Relaxed structures: F

In pure F, every F atom was replaced by Cl or Br. Each began in the structure of F, and the atoms and the lattice relaxed within its symmetry.

F (R-3m), relaxed in LDA (Quantum ESPRESSO):
{"group": "R-3m", "cell": {"a": 2.904, "c": 9.778}, "sites": [["F", "6c", 0, 0, 0.0716]]}

Cl (R-3m), unstable to distortion according to a learned potential, relaxed in HSE06+D3 (VASP) (doubtful: two programs disagree under rVV10):
{"group": "R-3m", "cell": {"a": 4.101, "c": 13.998}, "sites": [["Cl", "6c", 0, 0, 0.0703]]}

Cl (R-3m), unstable to distortion according to a learned potential, relaxed in rVV10 (our DFT code) (doubtful: two programs disagree under rVV10):
{"group": "R-3m", "cell": {"a": 3.799, "c": 13.359}, "sites": [["Cl", "6c", 0, 0, 0.0764]]}

Cl (R-3m), unstable to distortion according to a learned potential, relaxed in r2SCAN+D3(BJ) (our DFT code) (doubtful: two programs disagree under rVV10):
{"group": "R-3m", "cell": {"a": 3.861, "c": 13.529}, "sites": [["Cl", "6c", 0, 0, 0.0739]]}

Cl (R-3m), unstable to distortion according to a learned potential, relaxed in LDA (Quantum ESPRESSO):
{"group": "R-3m", "cell": {"a": 3.657, "c": 12.823}, "sites": [["Cl", "6c", 0, 0, 0.0783]]}

Br (R-3m), unstable to distortion according to a learned potential, relaxed in HSE06+D3 (VASP):
{"group": "R-3m", "cell": {"a": 4.337, "c": 14.803}, "sites": [["Br", "6c", 0, 0, 0.077]]}

Br (R-3m), unstable to distortion according to a learned potential, relaxed in rVV10 (our DFT code):
{"group": "R-3m", "cell": {"a": 4.022, "c": 14.428}, "sites": [["Br", "6c", 0, 0, 0.0827]]}

Br (R-3m), unstable to distortion according to a learned potential, relaxed in r2SCAN+D3(BJ) (our DFT code):
{"group": "R-3m", "cell": {"a": 4.093, "c": 14.499}, "sites": [["Br", "6c", 0, 0, 0.0798]]}

Br (R-3m), unstable to distortion according to a learned potential, relaxed in LDA (Quantum ESPRESSO):
{"group": "R-3m", "cell": {"a": 3.868, "c": 13.915}, "sites": [["Br", "6c", 0, 0, 0.0841]]}
